Mn3SnSeO8 (Fdd2)

The starting structure is that of Cu3PbTeO8 (Fdd2), with Cu replaced by Mn, Te replaced by Se, and Pb replaced by Sn.

Method
VASP relaxed the atoms and the lattice in PBE+U, with PBE PAW potentials (O, Mn_pv, Se, Sn_d), a 520 eV cutoff, Gaussian smearing of 0.05 eV, U = 3.9 eV on Mn d and 5×5×5 k-points along the computed cell's own vectors. r2SCAN was run once at that geometry, with no U, from the same starting spins. The spins are collinear and spin–orbit coupling is left out, so no moment has an orbital part. An atom's moment is the part within a sphere round it, so the atoms' moments needn't add up to the cell's. In a test, such moments on V to Ni lay typically 0.2 to 0.4 μB from measured ordered moments. In a test, a search of spin orders like the one below ended with antiparallel spins for three in four known antiferromagnets, and with parallel ones for seven in eight ferromagnets.

Computing times, on virtual CPUs of a shared server
Method | k-points | Work | Runs | Total CPU time
PBE+U (VASP) | 5×5×5 | 1 cell of 26 atoms, relaxed | 7 | 11 h
r2SCAN (VASP) | 5×5×5 | 1 cell of 26 atoms, fixed geometry | 1 | 4.2 h
A total includes any relaxation, mostly from another method's geometry, and further runs for band edges, spin states, other properties or references, whose cells and meshes can differ.

A machine-learned potential finds that the relaxed structure, once disturbed, distorts and gains about 108 meV per atom or more. The atoms moved far, or the cell changed much in shape, as it relaxed. So its bonds may not be those of the starting structure. The PBE+U formation energy is against the pure elements, each relaxed by the same method but with no U on Mn. It includes the fitted corrections of Wang et al. (2021) that the Materials Project uses: −0.687 eV for each O and −1.668 eV for each Mn. In a test on known compounds, such values lay typically 0.05 eV per atom from measured enthalpies, and over 0.18 in one case of ten. It doesn't show whether the crystal is stable against other compounds.

Results
Net spin moment of the 26-atom cell: PBE+U gives 0.00 μB, r2SCAN gives 0.00 μB
Formation energy: PBE+U gives −1.536 eV/atom
Volume: PBE+U gives 14.07 Å³ per atom

In PBE+U the state given has antiparallel spins that cancel, and a gap at the computed k-points. Its spins started with sizes of 5 μB on Mn. The crystal was first relaxed from a start with parallel spins, and two other patterns of signs were then tried at that geometry. The lower lay 7 meV per atom of Mn below the first state, so it was relaxed in its turn and is the one given. The first had parallel spins, with a net moment of 22.00 μB for this cell. So small a difference leaves the true order open. The relaxation kept the symmetry of the atoms and their starting spins. Any distortions of under 0.02 Å were then averaged out.

Structure
The crystal is orthorhombic (Fdd2). Its 26-atom cell in extended XYZ format, in Å:
26
Lattice="2.6437 5.0088 0 -2.6437 5.0088 0 2.6437 0 13.8109" pbc="T T T"
O 2.32 8.587 11.226
O 0.324 6.44 11.226
O -0.998 6.082 4.321
O 0.998 3.935 4.321
O -0.727 3.712 1.645
O 0.727 6.305 1.645
O 2.049 6.217 8.55
O 3.238 3.801 8.55
O -0.462 8.645 0.036
O 0.462 1.373 0.036
O 1.784 1.132 6.941
O 0.86 3.877 6.941
O 2.101 3.805 12.86
O 3.187 6.213 12.86
O 1.865 6.309 5.955
O 0.779 8.717 5.955
Mn 1.322 7.513 12.488
Mn 0 5.009 5.583
Mn 0 5.009 12.469
Mn 1.322 2.504 5.564
Mn 0 5.009 0.416
Mn 1.322 7.513 7.321
Se 1.322 7.513 0.423
Se 2.644 5.009 7.329
Sn 2.644 5.009 3.245
Sn 1.322 2.504 10.151

Spin moments in μB, in the same order of atoms:
PBE+U: 0.00 0.00 0.00 0.00 −0.12 −0.12 0.12 0.12 −0.03 −0.03 0.03 0.03 −0.17 −0.17 0.17 0.17 3.81 −3.81 −3.85 3.85 3.78 −3.78 −0.10 0.10 0.00 0.00
r2SCAN: 0.00 0.00 0.00 0.00 −0.09 −0.09 0.09 0.09 −0.03 −0.03 0.03 0.03 −0.15 −0.15 0.15 0.15 3.64 −3.64 −3.69 3.69 3.61 −3.61 −0.08 0.08 0.00 0.00